Relaxed structures: CdHgSeTe

In CdHgSeTe, every Cd atom was replaced by Mg, Zn or Pb. Each began in the structure of CdHgSeTe, and the atoms and the lattice relaxed within its symmetry.

CdHgSeTe (Pmm2), relaxed in WC (SIESTA):
{"group": "Pmm2", "cell": {"a": 4.491, "b": 4.495, "c": 6.283}, "sites": [["Cd", "1d", 0.5, 0.5, 0.4818], ["Hg", "1a", 0, 0, 0.0164], ["Se", "1c", 0.5, 0, 0.2525], ["Te", "1b", 0, 0.5, 0.7493]]}

PbHgSeTe (Pmm2), unstable to distortion according to a learned potential, relaxed in PBEsol (VASP):
{"group": "Pmm2", "cell": {"a": 4.509, "b": 4.824, "c": 6.765}, "sites": [["Hg", "1a", 0, 0, 0.0107], ["Pb", "1d", 0.5, 0.5, 0.4745], ["Se", "1c", 0.5, 0, 0.2261], ["Te", "1b", 0, 0.5, 0.7887]]}

PbHgSeTe (Pmm2), unstable to distortion according to a learned potential, relaxed in WC (SIESTA):
{"group": "Pmm2", "cell": {"a": 4.546, "b": 4.852, "c": 6.753}, "sites": [["Hg", "1a", 0, 0, 0.0111], ["Pb", "1d", 0.5, 0.5, 0.4751], ["Se", "1c", 0.5, 0, 0.2245], ["Te", "1b", 0, 0.5, 0.7893]]}

MgHgSeTe (Pmm2), held on the lattice of CdHgSeTe, relaxed in PBEsol (VASP):
{"group": "Pmm2", "cell": {"a": 4.473, "b": 4.475, "c": 6.287}, "sites": [["Hg", "1a", 0, 0, 0.0152], ["Mg", "1d", 0.5, 0.5, 0.4773], ["Se", "1c", 0.5, 0, 0.2621], ["Te", "1b", 0, 0.5, 0.7454]]}

MgHgSeTe (Pmm2), held on the lattice of CdHgSeTe, relaxed in r2SCAN (VASP):
{"group": "Pmm2", "cell": {"a": 4.515, "b": 4.518, "c": 6.33}, "sites": [["Hg", "1a", 0, 0, 0.0141], ["Mg", "1d", 0.5, 0.5, 0.477], ["Se", "1c", 0.5, 0, 0.2656], ["Te", "1b", 0, 0.5, 0.7433]]}
